Relaxed structures: SnGe

In SnGe, one Sn atom in 16 was replaced by B, Ga or In. All runs used one cell of 32 atoms, in which the atoms and the lattice relaxed.

In substituting for Sn in SnGe (F-43m), 1 in 16, relaxed in PBEsol:
{"group": "I-43m", "cell": {"a": 12.227}, "sites": [["Ge", "8c", 0.1238, 0.1238, 0.8762], ["Ge", "24g", 0.1246, 0.1246, 0.3742], ["In", "2a", 0, 0, 0], ["Sn", "6b", 0, 0, 0.5], ["Sn", "24g", 0.0019, 0.2498, 0.7502]]}
